Relaxed structures: Hg4Zn2Se5Te

In Hg4Zn2Se5Te, every Hg atom was replaced by Be or Sn. Each began in the structure of Hg4Zn2Se5Te, and the atoms and the lattice relaxed within its symmetry.

Hg4Zn2Se5Te (P3m1), relaxed in r2SCAN (VASP):
{"group": "P3m1", "cell": {"a": 4.283, "c": 21.354}, "sites": [["Hg", "1b", "1/3", "2/3", 0.0028], ["Hg", "1b", "1/3", "2/3", 0.345], ["Hg", "1c", "2/3", "1/3", 0.1737], ["Hg", "1c", "2/3", "1/3", 0.8332], ["Se", "1b", "1/3", "2/3", 0.1274], ["Se", "1b", "1/3", "2/3", 0.4703], ["Se", "1c", "2/3", "1/3", 0.2984], ["Se", "1c", "2/3", "1/3", 0.618], ["Se", "1c", "2/3", "1/3", 0.9564], ["Te", "1b", "1/3", "2/3", 0.774], ["Zn", "1b", "1/3", "2/3", 0.6499], ["Zn", "1c", "2/3", "1/3", 0.5026]]}

Be4Zn2Se5Te (P3m1), relaxed in PBEsol (VASP):
{"group": "P3m1", "cell": {"a": 3.798, "c": 18.833}, "sites": [["Be", "1b", "1/3", "2/3", 0.0093], ["Be", "1b", "1/3", "2/3", 0.3206], ["Be", "1c", "2/3", "1/3", 0.1652], ["Be", "1c", "2/3", "1/3", 0.8541], ["Se", "1b", "1/3", "2/3", 0.1279], ["Se", "1b", "1/3", "2/3", 0.4385], ["Se", "1c", "2/3", "1/3", 0.2837], ["Se", "1c", "2/3", "1/3", 0.6174], ["Se", "1c", "2/3", "1/3", 0.9721], ["Te", "1b", "1/3", "2/3", 0.806], ["Zn", "1b", "1/3", "2/3", 0.6681], ["Zn", "1c", "2/3", "1/3", 0.489]]}

Sn4Zn2Se5Te (P3m1), unstable to distortion according to a learned potential, relaxed in r2SCAN (VASP):
{"group": "P3m1", "cell": {"a": 4.014, "c": 29.212}, "sites": [["Se", "1b", "1/3", "2/3", 0.1275], ["Se", "1b", "1/3", "2/3", 0.5059], ["Se", "1c", "2/3", "1/3", 0.3153], ["Se", "1c", "2/3", "1/3", 0.6213], ["Se", "1c", "2/3", "1/3", 0.9389], ["Sn", "1b", "1/3", "2/3", 0.3669], ["Sn", "1b", "1/3", "2/3", 0.9905], ["Sn", "1c", "2/3", "1/3", 0.1791], ["Sn", "1c", "2/3", "1/3", 0.8013], ["Te", "1b", "1/3", "2/3", 0.7415], ["Zn", "1b", "1/3", "2/3", 0.638], ["Zn", "1c", "2/3", "1/3", 0.5255]]}

Sn4Zn2Se5Te (P3m1), unstable to distortion according to a learned potential, relaxed in PBEsol (VASP):
{"group": "P3m1", "cell": {"a": 3.985, "c": 27.288}, "sites": [["Se", "1b", "1/3", "2/3", 0.1282], ["Se", "1b", "1/3", "2/3", 0.4955], ["Se", "1c", "2/3", "1/3", 0.3113], ["Se", "1c", "2/3", "1/3", 0.6169], ["Se", "1c", "2/3", "1/3", 0.9398], ["Sn", "1b", "1/3", "2/3", 0.3676], ["Sn", "1b", "1/3", "2/3", 0.9956], ["Sn", "1c", "2/3", "1/3", 0.184], ["Sn", "1c", "2/3", "1/3", 0.808], ["Te", "1b", "1/3", "2/3", 0.7429], ["Zn", "1b", "1/3", "2/3", 0.6408], ["Zn", "1c", "2/3", "1/3", 0.521]]}

Sn4Zn2Se5Te (P3m1), held on the lattice of Hg4Zn2Se5Te, relaxed in r2SCAN (VASP):
{"group": "P3m1", "cell": {"a": 4.282, "c": 21.368}, "sites": [["Se", "1b", "1/3", "2/3", 0.1298], ["Se", "1b", "1/3", "2/3", 0.4956], ["Se", "1c", "2/3", "1/3", 0.3091], ["Se", "1c", "2/3", "1/3", 0.6202], ["Se", "1c", "2/3", "1/3", 0.9508], ["Sn", "1b", "1/3", "2/3", 0.0013], ["Sn", "1b", "1/3", "2/3", 0.3645], ["Sn", "1c", "2/3", "1/3", 0.182], ["Sn", "1c", "2/3", "1/3", 0.8182], ["Te", "1b", "1/3", "2/3", 0.7479], ["Zn", "1b", "1/3", "2/3", 0.6239], ["Zn", "1c", "2/3", "1/3", 0.5084]]}

Sn4Zn2Se5Te (P3m1), held on the lattice of Hg4Zn2Se5Te, relaxed in PBEsol (VASP):
{"group": "P3m1", "cell": {"a": 4.255, "c": 21.19}, "sites": [["Se", "1b", "1/3", "2/3", 0.1294], ["Se", "1b", "1/3", "2/3", 0.4956], ["Se", "1c", "2/3", "1/3", 0.3093], ["Se", "1c", "2/3", "1/3", 0.6231], ["Se", "1c", "2/3", "1/3", 0.9498], ["Sn", "1b", "1/3", "2/3", 0.0013], ["Sn", "1b", "1/3", "2/3", 0.3653], ["Sn", "1c", "2/3", "1/3", 0.1825], ["Sn", "1c", "2/3", "1/3", 0.8178], ["Te", "1b", "1/3", "2/3", 0.7472], ["Zn", "1b", "1/3", "2/3", 0.6211], ["Zn", "1c", "2/3", "1/3", 0.5093]]}
